Relaxed structures: W2TiMoS8

In W2TiMoS8, one S atom in 32 (next to 2 Mo and 1 W) was replaced by O, P or As. All runs used one cell of 48 atoms, in which the atoms and the lattice relaxed.

W2TiMoS8 (Pmm2), relaxed in r2SCAN+D3(BJ):
{"group": "Pmm2", "cell": {"a": 3.194, "b": 12.21, "c": 5.578}, "sites": [["Mo", "1d", 0.5, 0.5, 0.832], ["S", "2g", 0, 0.1236, 0.3317], ["S", "2g", 0, 0.3737, 0.6652], ["S", "2h", 0.5, 0.1282, 0.833], ["S", "2h", 0.5, 0.3738, 0.1668], ["Ti", "1a", 0, 0, 0.6834], ["W", "1b", 0, 0.5, 0.3344], ["W", "1c", 0.5, 0, 0.1566]]}

W2TiMoS8 (Pmm2), relaxed in rVV10:
{"group": "Pmm2", "cell": {"a": 3.24, "b": 12.301, "c": 5.655}, "sites": [["Mo", "1d", 0.5, 0.5, 0.8321], ["S", "2g", 0, 0.1246, 0.332], ["S", "2g", 0, 0.3727, 0.6654], ["S", "2h", 0.5, 0.1286, 0.8326], ["S", "2h", 0.5, 0.3728, 0.1669], ["Ti", "1a", 0, 0, 0.6819], ["W", "1b", 0, 0.5, 0.3346], ["W", "1c", 0.5, 0, 0.1577]]}

O substituting for S (next to 2 Mo and 1 W) in W2TiMoS8 (Pmm2), 1 in 32, relaxed in r2SCAN+D3(BJ):
48
Lattice="-6.3609 -0.001 -5.5533 6.3609 -0.001 -5.5533 0 -12.2252 -0.0019" pbc="T T T"
S 0 -10.716 -9.262
S 0 -1.516 -9.265
W 0 -6.114 -9.17
S -3.136 -7.682 -7.409
S 3.136 -7.682 -7.409
O 0 -7.186 -7.433
S -3.18 -4.6 -7.401
S 3.18 -4.6 -7.401
S 0 -4.47 -7.412
Ti -3.18 -0.002 -7.312
Ti 0 -0.005 -7.313
Ti 3.18 -0.002 -7.312
S -4.771 -10.659 -6.484
S -1.587 -10.658 -6.486
S 1.587 -10.658 -6.486
S 4.771 -10.659 -6.484
Mo -4.77 -6.153 -6.477
Mo 4.77 -6.153 -6.477
Mo -1.531 -6.106 -6.526
Mo 1.531 -6.106 -6.526
S -4.77 -1.573 -6.482
S -1.593 -1.572 -6.481
S 1.593 -1.572 -6.481
S 4.77 -1.573 -6.482
S -1.576 -7.675 -4.671
S 1.576 -7.675 -4.671
W -4.771 -0.002 -4.683
W -1.59 -0.002 -4.684
W 1.59 -0.002 -4.684
W 4.771 -0.002 -4.683
S -4.797 -7.683 -4.581
S 4.797 -7.683 -4.581
S -4.787 -4.602 -4.622
S -1.597 -4.595 -4.644
S 1.597 -4.595 -4.644
S 4.787 -4.602 -4.622
S -3.179 -10.715 -3.713
S 0 -10.716 -3.712
S 3.179 -10.715 -3.713
W -3.184 -6.142 -3.697
W 0 -6.14 -3.71
W 3.184 -6.142 -3.697
S -3.181 -1.515 -3.709
S 0 -1.516 -3.71
S 3.181 -1.515 -3.709
S 0 -7.692 -1.867
S 0 -4.607 -1.856
Ti 0 -0.004 -1.758

O substituting for S (next to 2 Mo and 1 W) in W2TiMoS8 (Pmm2), 1 in 32, relaxed in rVV10:
48
Lattice="-6.4517 -0.0028 -5.6306 6.4517 -0.0028 -5.6306 0 -12.3036 -0.0059" pbc="T T T"
S 0 -10.772 -9.395
S 0 -1.541 -9.393
W 0 -6.158 -9.299
S -3.179 -7.749 -7.512
S 3.179 -7.749 -7.512
O 0 -7.245 -7.535
S -3.226 -4.619 -7.505
S 3.226 -4.619 -7.505
S 0 -4.487 -7.516
Ti -3.225 -0.004 -7.422
Ti 0 -0.004 -7.423
Ti 3.225 -0.004 -7.422
S -4.839 -10.722 -6.582
S -1.61 -10.718 -6.583
S 1.61 -10.718 -6.583
S 4.839 -10.722 -6.582
Mo -4.838 -6.197 -6.569
Mo 4.838 -6.197 -6.569
Mo -1.554 -6.148 -6.618
Mo 1.554 -6.148 -6.618
S -4.838 -1.593 -6.574
S -1.615 -1.59 -6.574
S 1.615 -1.59 -6.574
S 4.838 -1.593 -6.574
S -1.598 -7.741 -4.738
S 1.598 -7.741 -4.738
S -4.855 -4.621 -4.689
S -1.62 -4.612 -4.71
S 1.62 -4.612 -4.71
S 4.855 -4.621 -4.689
W -4.839 -0.002 -4.744
W -1.613 -0.002 -4.745
W 1.613 -0.002 -4.745
W 4.839 -0.002 -4.744
S -4.865 -7.748 -4.646
S 4.865 -7.748 -4.646
S -3.225 -10.77 -3.768
S 0 -10.771 -3.767
S 3.225 -10.77 -3.768
W 0 -6.182 -3.763
S -3.226 -1.539 -3.759
S 0 -1.54 -3.76
S 3.226 -1.539 -3.759
W -3.229 -6.183 -3.749
W 3.229 -6.183 -3.749
S 0 -7.757 -1.893
S 0 -4.625 -1.883
Ti 0 -0.006 -1.79

P substituting for S (next to 2 Mo and 1 W) in W2TiMoS8 (Pmm2), 1 in 32, relaxed in r2SCAN+D3(BJ):
48
Lattice="-6.4022 0.0052 -5.5893 6.4022 0.0052 -5.5893 0 -12.1461 0.0111" pbc="T T T"
S 0 -10.614 -9.308
W 0 -6.082 -9.315
S 0 -1.485 -9.326
S -3.202 -7.613 -7.463
P 0 -7.626 -7.462
S 3.202 -7.613 -7.463
S -3.2 -4.542 -7.465
S 0 -4.545 -7.459
S 3.2 -4.542 -7.465
Ti -3.201 -12.127 -7.344
Ti 0 -12.138 -7.343
Ti 3.201 -12.127 -7.344
S -4.802 -10.566 -6.508
S -1.597 -10.564 -6.508
S 1.597 -10.564 -6.508
S 4.802 -10.566 -6.508
Mo -4.797 -6.074 -6.528
Mo -1.597 -6.087 -6.523
Mo 1.597 -6.087 -6.523
Mo 4.797 -6.074 -6.528
S -4.801 -1.544 -6.518
S -1.601 -1.546 -6.52
S 1.601 -1.546 -6.52
S 4.801 -1.544 -6.518
W -4.801 -12.124 -4.698
W -1.598 -12.127 -4.701
W 1.598 -12.127 -4.701
W 4.801 -12.124 -4.698
S -4.794 -7.612 -4.66
S 4.794 -7.612 -4.66
S -4.787 -4.544 -4.654
S 4.787 -4.544 -4.654
S -1.594 -7.618 -4.65
S 1.594 -7.618 -4.65
S -1.591 -4.546 -4.644
S 1.591 -4.546 -4.644
S -3.2 -10.623 -3.722
S 0 -10.624 -3.721
S 3.2 -10.623 -3.722
W -3.191 -6.083 -3.721
W 0 -6.084 -3.706
W 3.191 -6.083 -3.721
S -3.2 -1.49 -3.735
S 0 -1.494 -3.733
S 3.2 -1.49 -3.735
S 0 -7.617 -1.859
S 0 -4.543 -1.862
Ti 0 -12.136 -1.758

P substituting for S (next to 2 Mo and 1 W) in W2TiMoS8 (Pmm2), 1 in 32, relaxed in rVV10:
48
Lattice="-6.4936 0.0038 -5.6672 6.4936 0.0038 -5.6672 0 -12.2423 0.0082" pbc="T T T"
S 0 -1.515 -9.456
S 0 -10.693 -9.442
W 0 -6.13 -9.442
S -3.248 -7.683 -7.565
P 0 -7.698 -7.562
S 3.248 -7.683 -7.565
S -3.246 -4.565 -7.567
S 0 -4.568 -7.562
S 3.246 -4.565 -7.567
Ti -3.247 -12.228 -7.461
Ti 3.247 -12.228 -7.461
Ti 0 0.001 -7.469
S -4.871 -10.65 -6.605
S 4.871 -10.65 -6.605
S -1.62 -10.649 -6.606
S 1.62 -10.649 -6.606
Mo -4.866 -6.12 -6.618
Mo -1.619 -6.133 -6.614
Mo 1.619 -6.133 -6.614
Mo 4.866 -6.12 -6.618
S -4.869 -1.564 -6.612
S -1.624 -1.567 -6.615
S 1.624 -1.567 -6.615
S 4.869 -1.564 -6.612
W -4.869 -12.225 -4.761
W -1.622 -12.228 -4.764
W 1.622 -12.228 -4.764
W 4.869 -12.225 -4.761
S -4.862 -7.682 -4.724
S -1.617 -7.688 -4.714
S 1.617 -7.688 -4.714
S 4.862 -7.682 -4.724
S -4.856 -4.566 -4.718
S -1.614 -4.568 -4.709
S 1.614 -4.568 -4.709
S 4.856 -4.566 -4.718
S -3.246 -10.698 -3.777
S 0 -10.699 -3.776
S 3.246 -10.698 -3.777
W -3.237 -6.128 -3.772
W 0 -6.13 -3.757
W 3.237 -6.128 -3.772
S -3.245 -1.518 -3.788
S 0 -1.522 -3.786
S 3.245 -1.518 -3.788
S 0 -7.686 -1.884
S 0 -4.564 -1.888
Ti 0 -12.235 -1.797

As substituting for S (next to 2 Mo and 1 W) in W2TiMoS8 (Pmm2), 1 in 32, relaxed in r2SCAN+D3(BJ):
48
Lattice="-6.4074 0.0024 -5.5937 6.4074 0.0024 -5.5937 0 -12.1681 0.0052" pbc="T T T"
S 0 -10.652 -9.33
W 0 -6.082 -9.337
S 0 -1.497 -9.337
As 0 -7.786 -7.463
S -3.207 -7.612 -7.467
S 3.207 -7.612 -7.467
S 0 -4.579 -7.464
S -3.203 -4.541 -7.471
S 3.203 -4.541 -7.471
Ti -3.204 -12.159 -7.359
Ti 3.204 -12.159 -7.359
Ti 0 -0.006 -7.364
S -4.805 -10.597 -6.522
S -1.599 -10.6 -6.522
S 1.599 -10.6 -6.522
S 4.805 -10.597 -6.522
Mo -4.803 -6.072 -6.534
Mo -1.613 -6.086 -6.519
Mo 1.613 -6.086 -6.519
Mo 4.803 -6.072 -6.534
S -4.805 -1.551 -6.526
S -1.603 -1.557 -6.527
S 1.603 -1.557 -6.527
S 4.805 -1.551 -6.526
W -4.802 -12.156 -4.712
W -1.6 -12.158 -4.712
W 1.6 -12.158 -4.712
W 4.802 -12.156 -4.712
S -4.799 -7.61 -4.667
S 4.799 -7.61 -4.667
S -4.793 -4.543 -4.66
S 4.793 -4.543 -4.66
S -1.599 -7.616 -4.649
S 1.599 -7.616 -4.649
S -1.595 -4.546 -4.646
S 1.595 -4.546 -4.646
S -3.204 -10.652 -3.734
S 0 -10.653 -3.734
S 3.204 -10.652 -3.734
W -3.198 -6.08 -3.723
W 0 -6.083 -3.71
W 3.198 -6.08 -3.723
S -3.203 -1.498 -3.741
S 0 -1.5 -3.739
S 3.203 -1.498 -3.741
S 0 -7.612 -1.862
S 0 -4.541 -1.868
Ti 0 -12.161 -1.769

As substituting for S (next to 2 Mo and 1 W) in W2TiMoS8 (Pmm2), 1 in 32, relaxed in rVV10:
48
Lattice="-6.4986 -0.0008 -5.6712 6.4986 -0.0008 -5.6712 0 -12.267 -0.0017" pbc="T T T"
S 0 -10.737 -9.469
W 0 -6.133 -9.465
S 0 -1.532 -9.468
As 0 -7.881 -7.561
S -3.253 -7.686 -7.569
S 3.253 -7.686 -7.569
S -3.249 -4.566 -7.574
S 0 -4.608 -7.568
S 3.249 -4.566 -7.574
Ti -3.251 -12.264 -7.482
Ti 3.251 -12.264 -7.482
Ti 0 -0.019 -7.48
S -4.874 -10.685 -6.624
S -1.623 -10.691 -6.625
S 1.623 -10.691 -6.625
S 4.874 -10.685 -6.624
Mo -4.871 -6.121 -6.625
Mo -1.637 -6.134 -6.61
Mo 1.637 -6.134 -6.61
Mo 4.871 -6.121 -6.625
S -4.874 -1.574 -6.621
S -1.626 -1.581 -6.621
S 1.626 -1.581 -6.621
S 4.874 -1.574 -6.621
W -4.87 -12.262 -4.78
W -1.623 -12.262 -4.78
W 1.623 -12.262 -4.78
W 4.87 -12.262 -4.78
S -4.868 -7.682 -4.731
S -1.623 -7.688 -4.714
S 1.623 -7.688 -4.714
S 4.868 -7.682 -4.731
S -4.862 -4.567 -4.726
S -1.618 -4.57 -4.711
S 1.618 -4.57 -4.711
S 4.862 -4.567 -4.726
S -3.249 -10.731 -3.795
S 0 -10.731 -3.794
S 3.249 -10.731 -3.795
W -3.244 -6.127 -3.773
W 0 -6.13 -3.761
W 3.244 -6.127 -3.773
S -3.248 -1.528 -3.795
S 0 -1.53 -3.792
S 3.248 -1.528 -3.795
S 0 -7.683 -1.887
S 0 -4.563 -1.895
Ti 0 -12.263 -1.814
